Relaxed structures: Pb7S6Se

One point defect at a time was put into Pb7S6Se: Se-on-S antisite; S-on-Pb antisite (next to 5 S and 1 Se). The perfect cell has 28 atoms. Its lattice was held, and the atoms relaxed.

Pb7S6Se (R-3), relaxed in HSE06:
{"group": "R-3", "cell": {"a": 11.218, "c": 10.396}, "sites": [["Pb", "3a", 0, 0, 0], ["Pb", "18f", 0.0468, 0.2412, 0.6701], ["S", "18f", 0.0488, 0.2368, 0.1683], ["Se", "3b", 0, 0, 0.5]]}

A neutral Se-on-S antisite in Pb7S6Se (R-3), 28-atom cell, relaxed in HSE06:
28
Lattice="0 6.4765 6.9309 5.6088 3.2382 -6.9309 -5.6088 3.2382 -6.9309" pbc="T T T"
Se 0.05 6.46 -8.637
Pb 1.548 4.526 -6.908
Pb -2.469 6.011 -6.904
Pb 0.764 8.849 -6.932
S 3.278 2.776 -5.165
S -0.743 4.174 -5.198
S -4.777 5.552 -5.158
Se 2.42 6.964 -5.2
S -1.57 8.307 -5.196
S 1.648 11.14 -5.175
Pb -3.209 3.681 -3.525
Pb 3.989 5.059 -3.49
Pb -0.082 6.479 -3.47
Pb -4.048 7.816 -3.451
Pb -0.886 10.598 -3.515
Pb 0.794 2.326 -3.435
Pb 3.146 9.298 -3.415
S -1.539 1.857 -1.726
S 1.676 4.655 -1.71
S -2.375 6.014 -1.686
S 4.854 7.454 -1.739
S 0.811 8.76 -1.713
S -3.178 10.21 -1.739
Pb -0.831 4.141 -0.087
Pb 2.398 6.914 -0.081
Pb -1.667 8.345 -0.041
Pb 5.571 9.718 -0.011
Se 0.035 6.493 1.742

A neutral Se-on-S antisite in Pb7S6Se (R-3), 28-atom cell, relaxed in PBEsol:
28
Lattice="0 6.4061 6.8543 5.5478 3.203 -6.8543 -5.5478 3.203 -6.8543" pbc="T T T"
Se 0.028 6.379 -8.547
Pb 0.767 8.766 -6.857
Pb 1.581 4.479 -6.842
Pb -2.422 5.936 -6.82
S -0.756 4.119 -5.151
S -1.59 8.211 -5.155
S 3.208 2.729 -5.117
S -4.76 5.493 -5.115
Se 2.371 6.887 -5.149
S 1.599 11.014 -5.118
Pb -3.139 3.654 -3.467
Pb -0.834 10.472 -3.474
Pb 0.817 2.323 -3.399
Pb 3.968 5.026 -3.44
Pb -0.059 6.393 -3.408
Pb -3.962 7.745 -3.406
Pb 3.127 9.197 -3.37
S -1.563 1.838 -1.705
S 1.636 4.608 -1.704
S -2.383 5.933 -1.673
S 4.777 7.363 -1.742
S 0.763 8.664 -1.709
S -3.175 10.091 -1.726
Pb -0.782 4.093 -0.069
Pb 2.408 6.855 -0.052
Pb -0.007 0.011 0.001
Pb -1.632 8.267 -0.034
Se 0.012 6.421 1.716

A neutral Se-on-S antisite in Pb7S6Se (R-3), 28-atom cell, relaxed in r2SCAN:
28
Lattice="0 6.4838 6.938 5.6152 3.2419 -6.938 -5.6152 3.2419 -6.938" pbc="T T T"
Se 0.03 6.46 -8.654
Pb 5.606 3.252 -6.938
Pb 1.59 4.537 -6.922
Pb -2.449 6.014 -6.902
Pb 0.783 8.869 -6.939
S 3.253 2.766 -5.176
S -0.768 4.171 -5.218
S -4.81 5.555 -5.179
Se 2.399 6.966 -5.212
S -1.605 8.311 -5.213
S 1.615 11.15 -5.185
Pb -3.181 3.695 -3.509
Pb 4.016 5.084 -3.484
Pb -0.058 6.477 -3.453
Pb -0.849 10.606 -3.515
Pb 0.826 2.344 -3.44
Pb -4.017 7.838 -3.449
Pb 3.169 9.308 -3.412
S 4.832 7.454 -1.758
S -1.576 1.86 -1.731
S 1.651 4.663 -1.722
S -2.407 6.009 -1.696
S 0.78 8.765 -1.726
S -3.214 10.21 -1.748
Pb -0.797 4.143 -0.07
Pb 2.432 6.932 -0.055
Pb -1.648 8.366 -0.034
Se 0.013 6.5 1.74

A neutral S-on-Pb antisite (next to 5 S and 1 Se) in Pb7S6Se (R-3), 28-atom cell, relaxed in HSE06:
28
Lattice="0 6.4765 6.9309 5.6088 3.2382 -6.9309 -5.6088 3.2382 -6.9309" pbc="T T T"
Se -0.031 6.462 -8.619
Pb -2.433 6.073 -6.85
Pb 0.855 8.741 -6.858
Pb 1.607 4.473 -6.823
S 3.573 2.867 -5.315
S -1.646 8.272 -5.292
S -0.964 4.271 -5.188
S 1.704 11.175 -5.2
S -4.876 5.654 -5.124
S 2.38 7.061 -5.106
S 0.848 1.751 -3.631
Pb -0.8 10.674 -3.635
Pb 3.962 5.004 -3.474
Pb -3.102 3.606 -3.443
Pb 0.024 6.346 -3.405
Pb -3.956 7.63 -3.401
Pb 3.107 9.183 -3.346
S -3.436 10.525 -2.392
S 1.567 4.773 -1.658
S 4.852 7.481 -1.743
S 0.795 8.842 -1.689
S -2.396 6.099 -1.644
S -1.811 1.936 -1.477
Pb 2.499 6.881 -0.096
Pb -0.827 3.992 -0.028
Pb -1.571 8.403 0.099
Se 0.043 6.687 1.83
Pb 0.034 6.481 6.874

A neutral S-on-Pb antisite (next to 5 S and 1 Se) in Pb7S6Se (R-3), 28-atom cell, relaxed in PBEsol:
28
Lattice="0 6.4061 6.8543 5.5478 3.203 -6.8543 -5.5478 3.203 -6.8543" pbc="T T T"
Se -0.013 6.396 -8.527
Pb -2.409 5.94 -6.806
Pb 0.845 8.658 -6.79
Pb 1.603 4.428 -6.718
S 3.49 2.812 -5.24
S -1.638 8.168 -5.224
S -0.892 4.19 -5.106
S -4.802 5.61 -5.069
S 2.363 6.965 -5.062
S 1.661 11.041 -5.11
S 0.818 1.8 -3.608
Pb -0.786 10.517 -3.567
Pb -3.063 3.57 -3.395
Pb 3.913 4.954 -3.425
Pb 0.04 6.28 -3.386
Pb -3.9 7.598 -3.376
Pb 3.095 9.112 -3.307
S -3.455 10.463 -2.303
S 4.805 7.393 -1.723
S 0.756 8.734 -1.672
S 1.569 4.667 -1.643
S -2.368 6.037 -1.624
S -1.757 1.894 -1.495
Pb 2.47 6.815 -0.073
Pb -0.793 3.973 -0.031
Pb -1.586 8.335 0.024
Pb -5.502 9.611 -0.044
Se -0.008 6.611 1.764

A neutral S-on-Pb antisite (next to 5 S and 1 Se) in Pb7S6Se (R-3), 28-atom cell, relaxed in r2SCAN:
28
Lattice="0 6.4838 6.938 5.6152 3.2419 -6.938 -5.6152 3.2419 -6.938" pbc="T T T"
Se -0.03 6.464 -8.622
Pb -2.434 6.055 -6.857
Pb 0.859 8.747 -6.863
Pb 1.618 4.464 -6.809
S 3.59 2.868 -5.321
S -1.661 8.272 -5.3
S -0.951 4.272 -5.174
S 1.701 11.183 -5.19
S -4.877 5.676 -5.119
S 2.382 7.066 -5.106
S 0.836 1.779 -3.667
Pb -0.797 10.673 -3.63
Pb 3.97 5.001 -3.472
Pb -3.096 3.597 -3.435
Pb 0.03 6.348 -3.415
Pb -3.959 7.659 -3.403
Pb 3.12 9.2 -3.349
S -3.466 10.576 -2.404
S 1.569 4.759 -1.664
S 4.86 7.496 -1.734
S 0.791 8.854 -1.682
S -2.405 6.116 -1.64
S -1.803 1.931 -1.476
Pb 2.496 6.885 -0.09
Pb -5.559 9.727 -0.061
Pb -0.813 4.003 -0.024
Pb -1.592 8.425 0.057
Se 0.004 6.693 1.789
